Relaxed structures: HfVRe

Shear strain was applied to HfVRe between [001] and [100]. The strain is the decrease of the right angle between them, in hundredths of a radian. Indices refer to the conventional cell of the ordered crystal (Imma). On the cubic axes of the simpler crystal in which V and Re aren't told apart, [001] is of the type <100> and [100] is of the type <110>. Only the atoms relaxed in the strained cells.

HfVRe (Imma), +1.5% shear strain between [001] and [100], relaxed in PBEsol (VASP):
{"group": "C2/m", "cell": {"a": 8.858, "b": 5.183, "c": 5.152, "beta": 124.7}, "sites": [["Hf", "4i", 0.1244, 0.5, 0.874], ["Re", "4f", 0.25, 0.25, 0.5], ["V", "2a", 0, 0, 0], ["V", "2c", 0, 0, 0.5]]}

HfVRe (Imma), +3% shear strain between [001] and [100], relaxed in PBEsol (VASP):
{"group": "C2/m", "cell": {"a": 8.795, "b": 5.183, "c": 5.152, "beta": 124.12}, "sites": [["Hf", "4i", 0.1244, 0.5, 0.8736], ["Re", "4f", 0.25, 0.25, 0.5], ["V", "2a", 0, 0, 0], ["V", "2c", 0, 0, 0.5]]}

HfVRe (Imma), +4.5% shear strain between [001] and [100], relaxed in PBEsol (VASP):
{"group": "C2/m", "cell": {"a": 8.732, "b": 5.183, "c": 5.153, "beta": 123.54}, "sites": [["Hf", "4i", 0.1243, 0.5, 0.8733], ["Re", "4f", 0.25, 0.25, 0.5], ["V", "2a", 0, 0, 0], ["V", "2c", 0, 0, 0.5]]}
